Tetragonal Li2GaAlSe4 from first principles

This crystal was modelled from Cu2GaAlSe4 (I-42m) by replacing Cu by Li.

How was it computed?
We optimised the atoms and lattice with plane-wave r2SCAN in our DFT code, keeping the symmetry. For comparison we relaxed it with the hybrid HSE06 (our DFT code), PBEsol (our DFT code) and r2SCAN+D4+SOC (our DFT code).

Computing times, on virtual CPUs of a shared AMD EPYC server
Method | k-points | One run
r2SCAN (our DFT code) | 7×7×7 | 82 s on 1 CPU
PBEsol (our DFT code) | 7×7×7 | 52 s on 1 CPU
rMS-RPBEl (VASP) | 7×7×7 | not given
r2SCAN+D4+SOC (our DFT code) | 7×7×7 | 79 s on 2 CPUs
HSE06 (our DFT code) | 3×3×3 | 58 s on 1 CPU
One run is the wall time to compute the 8-atom cell from scratch, at fixed geometry with those k-points, plus any analysis of its bands, orbitals and charges, which differs between methods. Semilocal runs correct the energies, forces and stresses of HSE06 (our DFT code) for a coarse k-mesh, and a single run's time leaves them out.

The HSE06 k-mesh is coarse, which can put its gap about 0.1 eV off.

What does the calculation predict?
Property | Method and value
Band gap (eV) | r2SCAN gives 2.18, HSE06 gives 2.70, PBEsol gives 1.65, r2SCAN+D4+SOC gives 2.18
Formation energy (eV/atom) | r2SCAN gives −1.139, HSE06 gives −1.120, PBEsol gives −0.950, r2SCAN+D4+SOC gives −1.129
Volume per atom (Å³) | r2SCAN gives 22.95, HSE06 gives 22.99, PBEsol gives 22.65, r2SCAN+D4+SOC gives 22.64
Mean static permittivity | PBEsol gives 8.2
Bulk modulus (GPa) | PBEsol gives 42
Harmonic-mean electron mass (m_e) | r2SCAN gives 0.230, HSE06 gives 0.219, PBEsol gives 0.197, r2SCAN+D4+SOC gives 0.230

In r2SCAN the gap is indirect; the valence edge is mainly Se p; the conduction edge is mainly Ga s, Se s and Se p.

What is known of its stability?
At 0 K, r2SCAN finds no imaginary vibration at the zone centre.

Where are the atoms?
The crystal is tetragonal (I-42m). Its primitive cell in extended XYZ format, in Å:
8
Lattice="-2.7561 2.7561 6.0423 2.7561 -2.7561 6.0423 2.7561 2.7561 -6.0423" pbc="T T T"
Al 0 0 6.042
Li 2.756 0 3.021
Li 0 2.756 3.021
Ga 0 0 0
Se 1.368 -1.368 4.611
Se 1.388 1.388 1.431
Se -1.368 1.368 4.611
Se 1.368 1.368 7.474

Li has 4 Se at 2.52 Å; Al has 4 Se at 2.41 Å; Ga has 4 Se at 2.43 Å.